Computed properties of Ti4O2PSe (P-6m2)

This crystal was built from Ti4C2PSe (P-6m2) by replacing C by O.

We optimised the atoms and lattice with plane-wave r2SCAN in our DFT code, keeping the symmetry. We then ran the hybrid HSE06 (our DFT code) on the result. For comparison we relaxed it with PBEsol (our DFT code) and the machine-learned potential MACE-MPA-0.

Computing times, on virtual CPUs of a shared AMD EPYC server
Method | k-points | One run
r2SCAN (our DFT code) | 13×13×3 | 49 s on 1 CPU
PBEsol (our DFT code) | 13×13×3 | 40 s on 1 CPU
TPSS (VASP) | 13×13×3 | not given
HSE06 (our DFT code) | 11×11×3 | 45 s on 4 CPUs
MACE-MPA-0 | n/a | under 1 s on 1 CPU
One run is the wall time to compute the 8-atom cell from scratch, at fixed geometry with those k-points, plus any analysis of its bands, orbitals and charges, which differs between methods.

The formation energy's elemental references include orthorhombic P. HSE06 tends to make a metal's bands too wide and its moments too large, so a GGA is often nearer to measurement. The density of states is a broadened average over interpolated bands, and can be 20% or more from the value at the Fermi level itself.

The crystal is hexagonal (P-6m2). Its primitive cell in fractional coordinates:
a, b, c = 3.279, 3.279, 11.023 Å; α, β, γ = 90°, 90°, 120°
O 0.6667 0.3333 0.2465
O 0.6667 0.3333 0.7535
P 0 0 0
Ti 0 0 0.3346
Ti 0 0 0.6654
Ti 0.3333 0.6667 0.1494
Ti 0.3333 0.6667 0.8506
Se 0.3333 0.6667 0.5

Property | r2SCAN | HSE06 | PBEsol | MACE-MPA-0
Formation energy (eV/atom) | −1.782 | n/a | −1.767 | −1.746
Volume per atom (Å³) | 12.83 | n/a | 12.43 | 12.68
Bulk modulus (GPa) | n/a | n/a | 176 | 200
Density of states at E_F (states/eV per atom) | 0.62 | 0.45 | 0.65 | n/a
Shear modulus (GPa) | n/a | n/a | 82 | 73
Debye temperature from elasticity (K) | n/a | n/a | 551 | 524
Highest phonon at Γ (cm⁻¹) | n/a | n/a | 459 | 348

It has no band gap in r2SCAN, and the states at the Fermi level are mainly Ti d. It has none in HSE06 either.

At 0 K, PBEsol in the program VASP finds no imaginary vibration at the zone centre, though MACE-MPA-0 finds it unstable, with imaginary vibration in a supercell of 32 atoms (down to 40i cm⁻¹).